Relaxed structures: Ge3Si3N8

Biaxial strain was applied to Ge3Si3N8 in the (001) plane. Positive strain is tensile. Indices refer to the conventional cell of the ordered crystal (Pm). On the hexagonal axes of the simpler crystal in which Si and Ge aren't told apart, (001) is of the type {10-10}. The atoms and the rest of the lattice relaxed, so that the only stress is the imposed one.

Ge3Si3N8 (Pm), -1% biaxial strain in the (001) plane, relaxed in PBE (GPAW):
{"group": "Pm", "cell": {"a": 7.826, "b": 2.996, "c": 7.935, "beta": 119.13}, "sites": [["Ge", "1a", 0.1692, 0, 0.7702], ["Ge", "1a", 0.5959, 0, 0.823], ["Ge", "1b", 0.8327, 0.5, 0.2381], ["N", "1a", 0.3296, 0, 0.6583], ["N", "1a", 0.3346, 0, 0.0407], ["N", "1a", 0.6938, 0, 0.652], ["N", "1a", 0.9867, 0, 0.3095], ["N", "1b", 0.0138, 0.5, 0.6962], ["N", "1b", 0.3038, 0.5, 0.3336], ["N", "1b", 0.6591, 0.5, 0.3338], ["N", "1b", 0.6758, 0.5, 0.9731], ["Si", "1a", 0.2401, 0, 0.4094], ["Si", "1b", 0.406, 0.5, 0.1782], ["Si", "1b", 0.759, 0.5, 0.5838]]}

Ge3Si3N8 (Pm), -2% biaxial strain in the (001) plane, relaxed in PBE (GPAW):
{"group": "Pm", "cell": {"a": 7.747, "b": 2.966, "c": 7.961, "beta": 118.68}, "sites": [["Ge", "1a", 0.168, 0, 0.7711], ["Ge", "1a", 0.5976, 0, 0.8238], ["Ge", "1b", 0.834, 0.5, 0.2373], ["N", "1a", 0.3306, 0, 0.6605], ["N", "1a", 0.3323, 0, 0.0396], ["N", "1a", 0.688, 0, 0.6468], ["N", "1a", 0.9893, 0, 0.3129], ["N", "1b", 0.0111, 0.5, 0.696], ["N", "1b", 0.3063, 0.5, 0.336], ["N", "1b", 0.6581, 0.5, 0.3315], ["N", "1b", 0.6813, 0.5, 0.9742], ["Si", "1a", 0.2437, 0, 0.4136], ["Si", "1b", 0.4046, 0.5, 0.1775], ["Si", "1b", 0.7552, 0.5, 0.5792]]}

Ge3Si3N8 (Pm), -3% biaxial strain in the (001) plane, relaxed in PBE (GPAW):
{"group": "Pm", "cell": {"a": 7.668, "b": 2.935, "c": 7.986, "beta": 118.22}, "sites": [["Ge", "1a", 0.1666, 0, 0.7722], ["Ge", "1a", 0.5995, 0, 0.8243], ["Ge", "1b", 0.8354, 0.5, 0.2365], ["N", "1a", 0.3299, 0, 0.0385], ["N", "1a", 0.3318, 0, 0.6629], ["N", "1a", 0.6819, 0, 0.6413], ["N", "1a", 0.9918, 0, 0.3168], ["N", "1b", 0.0081, 0.5, 0.696], ["N", "1b", 0.3084, 0.5, 0.3381], ["N", "1b", 0.657, 0.5, 0.3291], ["N", "1b", 0.6876, 0.5, 0.975], ["Si", "1a", 0.2473, 0, 0.418], ["Si", "1b", 0.4032, 0.5, 0.1767], ["Si", "1b", 0.7515, 0.5, 0.5745]]}

Ge3Si3N8 (Pm), -3% biaxial strain in the (001) plane, other dimensions held, relaxed in PBE (GPAW):
{"group": "Pm", "cell": {"a": 7.668, "b": 2.935, "c": 7.852, "beta": 118.84}, "sites": [["Ge", "1a", 0.1649, 0, 0.7679], ["Ge", "1a", 0.5983, 0, 0.8268], ["Ge", "1b", 0.8372, 0.5, 0.2414], ["N", "1a", 0.3312, 0, 0.6615], ["N", "1a", 0.3325, 0, 0.0364], ["N", "1a", 0.6828, 0, 0.6446], ["N", "1a", 0.9925, 0, 0.3185], ["N", "1b", 0.0076, 0.5, 0.6955], ["N", "1b", 0.3061, 0.5, 0.3334], ["N", "1b", 0.6573, 0.5, 0.3303], ["N", "1b", 0.6873, 0.5, 0.9771], ["Si", "1a", 0.2468, 0, 0.414], ["Si", "1b", 0.4041, 0.5, 0.1742], ["Si", "1b", 0.7514, 0.5, 0.5783]]}
